Relaxed structures: TaNbW2As8

In TaNbW2As8, a fraction x of the W atoms was replaced by Mo. Every composition used one cell of 12 atoms with 2 of these sites, and the atoms and the lattice relaxed.

TaNbW2As8 (Cm), relaxed in LDA (SIESTA):
{"group": "Cm", "cell": {"a": 13.483, "b": 3.337, "c": 9.209, "beta": 97.13}, "sites": [["As", "2a", 0.0539, 0, 0.6531], ["As", "2a", 0.0565, 0.5, 0.147], ["As", "2a", 0.2339, 0.5, 0.8794], ["As", "2a", 0.2358, 0, 0.3777], ["As", "2a", 0.2648, 0.5, 0.6224], ["As", "2a", 0.2662, 0, 0.1205], ["As", "2a", 0.4435, 0, 0.8527], ["As", "2a", 0.4455, 0.5, 0.3472], ["Nb", "2a", 0.098, 0.5, 0.4417], ["Ta", "2a", 0.402, 0, 0.5585], ["W", "2a", 0.0992, 0, 0.9468], ["W", "2a", 0.4007, 0.5, 0.0528]]}

TaNbMoWAs8 (Cm), relaxed in PBEsol (VASP):
{"group": "Cm", "cell": {"a": 13.565, "b": 3.329, "c": 9.198, "beta": 96.9}, "sites": [["As", "2a", 0.0537, 0, 0.6538], ["As", "2a", 0.0549, 0.5, 0.146], ["As", "2a", 0.2341, 0.5, 0.8803], ["As", "2a", 0.2361, 0, 0.3778], ["As", "2a", 0.2642, 0.5, 0.6227], ["As", "2a", 0.2659, 0, 0.1199], ["As", "2a", 0.4441, 0, 0.8534], ["As", "2a", 0.4466, 0.5, 0.3461], ["Mo", "2a", 0.1, 0, 0.9469], ["Nb", "2a", 0.0982, 0.5, 0.4417], ["Ta", "2a", 0.4018, 0, 0.5583], ["W", "2a", 0.4003, 0.5, 0.0531]]}

TaNbMoWAs8 (Cm), relaxed in LDA (SIESTA):
{"group": "Cm", "cell": {"a": 13.498, "b": 3.332, "c": 9.204, "beta": 97.08}, "sites": [["As", "2a", 0.0539, 0, 0.653], ["As", "2a", 0.0558, 0.5, 0.1462], ["As", "2a", 0.2339, 0.5, 0.8799], ["As", "2a", 0.236, 0, 0.3777], ["As", "2a", 0.2648, 0.5, 0.6227], ["As", "2a", 0.2662, 0, 0.12], ["As", "2a", 0.4432, 0, 0.8532], ["As", "2a", 0.4458, 0.5, 0.3471], ["Mo", "2a", 0.0996, 0, 0.9467], ["Nb", "2a", 0.0981, 0.5, 0.4415], ["Ta", "2a", 0.402, 0, 0.5586], ["W", "2a", 0.4007, 0.5, 0.0532]]}

TaNbMo2As8 (Cm), relaxed in PBEsol (VASP):
{"group": "Cm", "cell": {"a": 13.575, "b": 3.323, "c": 9.193, "beta": 96.86}, "sites": [["As", "2a", 0.0534, 0, 0.654], ["As", "2a", 0.0552, 0.5, 0.1457], ["As", "2a", 0.2341, 0.5, 0.8807], ["As", "2a", 0.2361, 0, 0.3774], ["As", "2a", 0.2641, 0.5, 0.6227], ["As", "2a", 0.2659, 0, 0.1194], ["As", "2a", 0.4448, 0, 0.8541], ["As", "2a", 0.4466, 0.5, 0.3461], ["Mo", "2a", 0.1, 0, 0.9465], ["Mo", "2a", 0.3999, 0.5, 0.0531], ["Nb", "2a", 0.0982, 0.5, 0.4418], ["Ta", "2a", 0.4018, 0, 0.5585]]}

TaNbMo2As8 (Cm), relaxed in LDA (SIESTA):
{"group": "Cm", "cell": {"a": 13.513, "b": 3.326, "c": 9.201, "beta": 97.05}, "sites": [["As", "2a", 0.0535, 0, 0.6532], ["As", "2a", 0.0561, 0.5, 0.1458], ["As", "2a", 0.2339, 0.5, 0.8803], ["As", "2a", 0.236, 0, 0.3774], ["As", "2a", 0.2647, 0.5, 0.6228], ["As", "2a", 0.2662, 0, 0.1196], ["As", "2a", 0.4439, 0, 0.8538], ["As", "2a", 0.4458, 0.5, 0.3472], ["Mo", "2a", 0.0996, 0, 0.9463], ["Mo", "2a", 0.4003, 0.5, 0.0533], ["Nb", "2a", 0.0981, 0.5, 0.4415], ["Ta", "2a", 0.4019, 0, 0.5587]]}
